Bi4Sn3O12 (I4/mmm)

This crystal was modelled from Bi4Ti3O12 (I4/mmm) by replacing Ti by Sn.

How was it computed?
r2SCAN+D3(BJ): meta-GGA DFT (VASP), gave the structure
G0W0@PBEsol: many-body GW (VASP), at the r2SCAN+D3(BJ) geometry

Computing times, on virtual CPUs of a shared AMD EPYC server
Method | k-points | One run
r2SCAN+D3(BJ) (VASP) | 5×5×5 | 3.4 min on 6 CPUs
r2SCAN (VASP) | 5×5×5 | 9.7 min on 2 CPUs
MS1 (VASP) | 5×5×5 | 5 min on 4 CPUs
HSE06+D3(BJ) (VASP) | 3×3×3 | 14 min on 16 CPUs
G0W0@PBEsol (VASP) | 4×4×4 | 95 min on 16 CPUs
One run is the wall time to compute the 19-atom cell from scratch, at fixed geometry with those k-points, plus any analysis of its bands, orbitals and charges, which differs between methods.

A machine-learned potential finds that this structure, once disturbed, distorts and gains at least 73 meV per atom. The G0W0@PBEsol gap is rough, as its basis and k-mesh aren't fully converged. Spin-orbit coupling is left out of the properties listed below, though the crystal holds Bi.

What does the calculation predict?
Method | Band gap (eV) | Formation energy (eV/atom) | Volume per atom (Å³) | Harmonic-mean electron mass (m_e)
r2SCAN+D3(BJ) | 1.96 | −1.505 | 13.62 | 0.386
G0W0@PBEsol | 2.35 | n/a | n/a | n/a

In r2SCAN+D3(BJ) the gap is indirect; the valence edge is mainly O p; the conduction edge is mainly Bi p.

What is known of its stability?
At 0 K, the machine-learned potential MACE-MPA-0+D3(BJ) finds it unstable, with imaginary vibration at the zone centre (down to 136i cm⁻¹).

Where are the atoms?
The crystal is tetragonal (I4/mmm). Its primitive cell in extended XYZ format, in Å:
19
Lattice="0 -3.9269 0 -3.9269 0 0 1.9635 -1.9635 -16.7838" pbc="T T T"
O 0 -1.963 0
O -1.963 0 0
O -1.963 -3.927 -8.392
O 0 -1.963 -8.392
O -1.963 -1.963 -14.732
O 0 -3.927 -2.052
O -1.963 -1.963 -10.539
O 0 -3.927 -6.245
O -1.963 -3.927 -13.021
O 0 -1.963 -3.763
O 0 -1.963 -13.021
O -1.963 -3.927 -3.763
Sn 0 0 0
Sn -1.963 -1.963 -12.489
Sn 0 -3.927 -4.295
Bi -1.963 -1.963 -7.176
Bi 0 -3.927 -9.607
Bi -1.963 -1.963 -2.237
Bi 0 -3.927 -14.547